Relaxed structures: Zr2VCN2

One point defect at a time was put into Zr2VCN2: C vacancy; N vacancy (next to 6 Zr). The perfect cell has 24 atoms. Its lattice was held, and the atoms relaxed.

Zr2VCN2 (P3m1), relaxed in r2SCAN (VASP):
{"group": "P3m1", "cell": {"a": 3.194, "c": 7.601}, "sites": [["C", "1c", "2/3", "1/3", 0.3552], ["N", "1a", 0, 0, 0.6579], ["N", "1b", "1/3", "2/3", 0.9925], ["V", "1b", "1/3", "2/3", 0.4948], ["Zr", "1a", 0, 0, 0.1839], ["Zr", "1c", "2/3", "1/3", 0.8158]]}

A neutral C vacancy in Zr2VCN2 (P3m1), 24-atom cell, spin-polarized, relaxed in r2SCAN (VASP) (doubtful):
{"group": "P3m1", "cell": {"a": 6.388, "c": 7.601}, "sites": [["C", "3d", 0.3361, 0.168, 0.3516], ["N", "1a", 0, 0, 0.9985], ["N", "1c", "2/3", "1/3", 0.6515], ["N", "3d", 0.0004, 0.5002, 0.9921], ["N", "3d", 0.1696, 0.3392, 0.6539], ["V", "1a", 0, 0, 0.498], ["V", "3d", 0.5151, 0.0302, 0.5049], ["Zr", "1b", "1/3", "2/3", 0.8102], ["Zr", "1c", "2/3", "1/3", 0.1812], ["Zr", "3d", 0.1648, 0.3296, 0.1786], ["Zr", "3d", 0.3314, 0.1657, 0.8203]]}

A neutral C vacancy in Zr2VCN2 (P3m1), 24-atom cell, spin-polarized, relaxed in PBEsol (VASP):
{"group": "P3m1", "cell": {"a": 6.326, "c": 7.556}, "sites": [["C", "3d", 0.3344, 0.1672, 0.3549], ["N", "1a", 0, 0, 0.9997], ["N", "1c", "2/3", "1/3", 0.6508], ["N", "3d", 0.0007, 0.5004, 0.9941], ["N", "3d", 0.17, 0.3401, 0.6475], ["V", "1a", 0, 0, 0.4981], ["V", "3d", 0.5142, 0.0284, 0.5074], ["Zr", "1b", "1/3", "2/3", 0.8118], ["Zr", "1c", "2/3", "1/3", 0.1804], ["Zr", "3d", 0.1645, 0.3291, 0.1773], ["Zr", "3d", 0.3309, 0.1654, 0.8198]]}

A neutral N vacancy (next to 6 Zr) in Zr2VCN2 (P3m1), 24-atom cell, spin-polarized, relaxed in r2SCAN (VASP) (doubtful):
{"group": "P3m1", "cell": {"a": 6.388, "c": 7.601}, "sites": [["C", "1b", "1/3", "2/3", 0.3548], ["C", "3d", 0.3364, 0.1682, 0.3513], ["N", "1c", "2/3", "1/3", 0.6545], ["N", "3d", 0.003, 0.5015, 0.9928], ["N", "3d", 0.1665, 0.333, 0.6609], ["V", "1a", 0, 0, 0.4951], ["V", "3d", 0.5066, 0.0131, 0.4959], ["Zr", "1b", "1/3", "2/3", 0.8161], ["Zr", "1c", "2/3", "1/3", 0.1783], ["Zr", "3d", 0.1694, 0.3388, 0.1859], ["Zr", "3d", 0.3398, 0.1699, 0.8156]]}

A neutral N vacancy (next to 6 Zr) in Zr2VCN2 (P3m1), 24-atom cell, spin-polarized, relaxed in PBEsol (VASP):
{"group": "P3m1", "cell": {"a": 6.326, "c": 7.556}, "sites": [["C", "1b", "1/3", "2/3", 0.3558], ["C", "3d", 0.3339, 0.1669, 0.3556], ["N", "1c", "2/3", "1/3", 0.6528], ["N", "3d", 0.0026, 0.5013, 0.9943], ["N", "3d", 0.1664, 0.3327, 0.6543], ["V", "1a", 0, 0, 0.4957], ["V", "3d", 0.5063, 0.0126, 0.4979], ["Zr", "1b", "1/3", "2/3", 0.8172], ["Zr", "1c", "2/3", "1/3", 0.1768], ["Zr", "3d", 0.1695, 0.3391, 0.1845], ["Zr", "3d", 0.3396, 0.1698, 0.8159]]}
